Relaxed structures: LuCu4In

Biaxial strain was applied to LuCu4In in the (001) plane. Positive strain is tensile. The atoms and the rest of the lattice relaxed, so that the only stress is the imposed one.

LuCu4In (F-43m), relaxed in r2SCAN (our DFT code):
{"group": "F-43m", "cell": {"a": 7.105}, "sites": [["Cu", "16e", 0.1249, 0.1249, 0.3751], ["In", "4d", 0.25, 0.25, 0.75], ["Lu", "4a", 0, 0, 0]]}

LuCu4In (F-43m), relaxed in rev-vdW-DF2 (VASP):
{"group": "F-43m", "cell": {"a": 7.137}, "sites": [["Cu", "16e", 0.125, 0.125, 0.375], ["In", "4d", 0.25, 0.25, 0.75], ["Lu", "4a", 0, 0, 0]]}

LuCu4In (F-43m), relaxed in OFR2 (VASP):
{"group": "F-43m", "cell": {"a": 7.07}, "sites": [["Cu", "16e", 0.1249, 0.1249, 0.3751], ["In", "4d", 0.25, 0.25, 0.75], ["Lu", "4a", 0, 0, 0]]}

LuCu4In (F-43m), relaxed in r2SCAN+SOC (our DFT code):
{"group": "F-43m", "cell": {"a": 7.102}, "sites": [["Cu", "16e", 0.1249, 0.1249, 0.3751], ["In", "4d", 0.25, 0.25, 0.75], ["Lu", "4a", 0, 0, 0]]}

LuCu4In (F-43m), relaxed in HISS (our DFT code):
{"group": "F-43m", "cell": {"a": 7.171}, "sites": [["Cu", "16e", 0.1249, 0.1249, 0.3751], ["In", "4d", 0.25, 0.25, 0.75], ["Lu", "4a", 0, 0, 0]]}

LuCu4In (F-43m), relaxed in HSE06 (our DFT code):
{"group": "F-43m", "cell": {"a": 7.188}, "sites": [["Cu", "16e", 0.1249, 0.1249, 0.6249], ["In", "4c", 0.25, 0.25, 0.25], ["Lu", "4a", 0, 0, 0]]}

LuCu4In (F-43m), relaxed in WC (SIESTA):
{"group": "F-43m", "cell": {"a": 7.086}, "sites": [["Cu", "16e", 0.125, 0.125, 0.625], ["In", "4c", 0.25, 0.25, 0.25], ["Lu", "4a", 0, 0, 0]]}

LuCu4In (F-43m), +1.2% biaxial strain in the (001) plane, relaxed in r2SCAN (our DFT code):
{"group": "I-4m2", "cell": {"a": 5.085, "c": 7.031}, "sites": [["Cu", "8i", 0, 0.2509, 0.3762], ["In", "2d", 0, 0.5, 0.75], ["Lu", "2a", 0, 0, 0]]}

LuCu4In (F-43m), +1.2% biaxial strain in the (001) plane, relaxed in PBEsol (our DFT code):
{"group": "I-4m2", "cell": {"a": 5.055, "c": 6.989}, "sites": [["Cu", "8i", 0, 0.2508, 0.3761], ["In", "2d", 0, 0.5, 0.75], ["Lu", "2a", 0, 0, 0]]}

LuCu4In (F-43m), +1.2% biaxial strain in the (001) plane, relaxed in OFR2 (VASP):
{"group": "I-4m2", "cell": {"a": 5.06, "c": 6.994}, "sites": [["Cu", "8i", 0, 0.251, 0.3762], ["In", "2d", 0, 0.5, 0.75], ["Lu", "2a", 0, 0, 0]]}

LuCu4In (F-43m), +1.2% biaxial strain in the (001) plane, relaxed in r2SCAN+SOC (our DFT code):
{"group": "I-4m2", "cell": {"a": 5.082, "c": 7.028}, "sites": [["Cu", "8i", 0, 0.2509, 0.3761], ["In", "2d", 0, 0.5, 0.75], ["Lu", "2a", 0, 0, 0]]}

LuCu4In (F-43m), +1.2% biaxial strain in the (001) plane, relaxed in HSE06 (our DFT code):
{"group": "I-4m2", "cell": {"a": 5.143, "c": 7.116}, "sites": [["Cu", "8i", 0, 0.2511, 0.6238], ["In", "2c", 0, 0.5, 0.25], ["Lu", "2a", 0, 0, 0]]}

LuCu4In (F-43m), +2.4% biaxial strain in the (001) plane, relaxed in r2SCAN (our DFT code):
{"group": "I-4m2", "cell": {"a": 5.145, "c": 6.96}, "sites": [["Cu", "8i", 0, 0.2522, 0.6227], ["In", "2c", 0, 0.5, 0.25], ["Lu", "2a", 0, 0, 0]]}

LuCu4In (F-43m), +2.4% biaxial strain in the (001) plane, relaxed in PBEsol (our DFT code):
{"group": "I-4m2", "cell": {"a": 5.115, "c": 6.916}, "sites": [["Cu", "8i", 0, 0.2521, 0.3772], ["In", "2d", 0, 0.5, 0.75], ["Lu", "2a", 0, 0, 0]]}

LuCu4In (F-43m), +2.4% biaxial strain in the (001) plane, relaxed in OFR2 (VASP):
{"group": "I-4m2", "cell": {"a": 5.12, "c": 6.919}, "sites": [["Cu", "8i", 0, 0.2522, 0.3773], ["In", "2d", 0, 0.5, 0.75], ["Lu", "2a", 0, 0, 0]]}

LuCu4In (F-43m), +2.4% biaxial strain in the (001) plane, relaxed in r2SCAN+SOC (our DFT code):
{"group": "I-4m2", "cell": {"a": 5.143, "c": 6.956}, "sites": [["Cu", "8i", 0, 0.2522, 0.3773], ["In", "2d", 0, 0.5, 0.75], ["Lu", "2a", 0, 0, 0]]}

LuCu4In (F-43m), +2.4% biaxial strain in the (001) plane, relaxed in HSE06 (our DFT code):
{"group": "I-4m2", "cell": {"a": 5.204, "c": 7.051}, "sites": [["Cu", "8i", 0, 0.2525, 0.3774], ["In", "2d", 0, 0.5, 0.75], ["Lu", "2a", 0, 0, 0]]}

LuCu4In (F-43m), +3.6% biaxial strain in the (001) plane, relaxed in r2SCAN (our DFT code):
{"group": "I-4m2", "cell": {"a": 5.205, "c": 6.891}, "sites": [["Cu", "8i", 0, 0.2536, 0.3785], ["In", "2d", 0, 0.5, 0.75], ["Lu", "2a", 0, 0, 0]]}

LuCu4In (F-43m), +3.6% biaxial strain in the (001) plane, relaxed in PBEsol (our DFT code):
{"group": "I-4m2", "cell": {"a": 5.175, "c": 6.846}, "sites": [["Cu", "8i", 0, 0.2535, 0.3784], ["In", "2d", 0, 0.5, 0.75], ["Lu", "2a", 0, 0, 0]]}

LuCu4In (F-43m), +3.6% biaxial strain in the (001) plane, relaxed in rev-vdW-DF2 (VASP):
{"group": "I-4m2", "cell": {"a": 5.228, "c": 6.917}, "sites": [["Cu", "8i", 0, 0.2537, 0.3783], ["In", "2d", 0, 0.5, 0.75], ["Lu", "2a", 0, 0, 0]]}

LuCu4In (F-43m), +3.6% biaxial strain in the (001) plane, relaxed in OFR2 (VASP):
{"group": "I-4m2", "cell": {"a": 5.18, "c": 6.848}, "sites": [["Cu", "8i", 0, 0.2537, 0.3786], ["In", "2d", 0, 0.5, 0.75], ["Lu", "2a", 0, 0, 0]]}

LuCu4In (F-43m), +3.6% biaxial strain in the (001) plane, relaxed in r2SCAN+SOC (our DFT code):
{"group": "I-4m2", "cell": {"a": 5.203, "c": 6.888}, "sites": [["Cu", "8i", 0, 0.2536, 0.3785], ["In", "2d", 0, 0.5, 0.75], ["Lu", "2a", 0, 0, 0]]}

LuCu4In (F-43m), +3.6% biaxial strain in the (001) plane, relaxed in HISS (our DFT code):
{"group": "I-4m2", "cell": {"a": 5.253, "c": 6.978}, "sites": [["Cu", "8i", 0, 0.254, 0.3787], ["In", "2d", 0, 0.5, 0.75], ["Lu", "2a", 0, 0, 0]]}

LuCu4In (F-43m), +3.6% biaxial strain in the (001) plane, relaxed in HSE06 (our DFT code):
{"group": "I-4m2", "cell": {"a": 5.265, "c": 6.988}, "sites": [["Cu", "8i", 0, 0.2541, 0.3787], ["In", "2d", 0, 0.5, 0.75], ["Lu", "2a", 0, 0, 0]]}

LuCu4In (F-43m), +3.6% biaxial strain in the (001) plane, relaxed in WC (SIESTA):
{"group": "I-4m2", "cell": {"a": 5.191, "c": 6.873}, "sites": [["Cu", "8i", 0, 0.2529, 0.6223], ["In", "2c", 0, 0.5, 0.25], ["Lu", "2a", 0, 0, 0]]}

LuCu4In (F-43m), +3.6% biaxial strain in the (001) plane, other dimensions held, relaxed in r2SCAN (our DFT code):
{"group": "I-4m2", "cell": {"a": 5.205, "c": 7.105}, "sites": [["Cu", "8i", 0, 0.2521, 0.377], ["In", "2d", 0, 0.5, 0.75], ["Lu", "2a", 0, 0, 0]]}

LuCu4In (F-43m), +3.6% biaxial strain in the (001) plane, other dimensions held, relaxed in PBEsol (our DFT code):
{"group": "I-4m2", "cell": {"a": 5.175, "c": 7.064}, "sites": [["Cu", "8i", 0, 0.252, 0.3769], ["In", "2d", 0, 0.5, 0.75], ["Lu", "2a", 0, 0, 0]]}

LuCu4In (F-43m), +3.6% biaxial strain in the (001) plane, other dimensions held, relaxed in OFR2 (VASP):
{"group": "I-4m2", "cell": {"a": 5.18, "c": 7.071}, "sites": [["Cu", "8i", 0, 0.2521, 0.3768], ["In", "2d", 0, 0.5, 0.75], ["Lu", "2a", 0, 0, 0]]}

LuCu4In (F-43m), +3.6% biaxial strain in the (001) plane, other dimensions held, relaxed in r2SCAN+SOC (our DFT code):
{"group": "I-4m2", "cell": {"a": 5.203, "c": 7.102}, "sites": [["Cu", "8i", 0, 0.2521, 0.3769], ["In", "2d", 0, 0.5, 0.75], ["Lu", "2a", 0, 0, 0]]}

LuCu4In (F-43m), +3.6% biaxial strain in the (001) plane, other dimensions held, relaxed in HSE06 (our DFT code):
{"group": "I-4m2", "cell": {"a": 5.265, "c": 7.188}, "sites": [["Cu", "8i", 0, 0.2525, 0.3771], ["In", "2d", 0, 0.5, 0.75], ["Lu", "2a", 0, 0, 0]]}
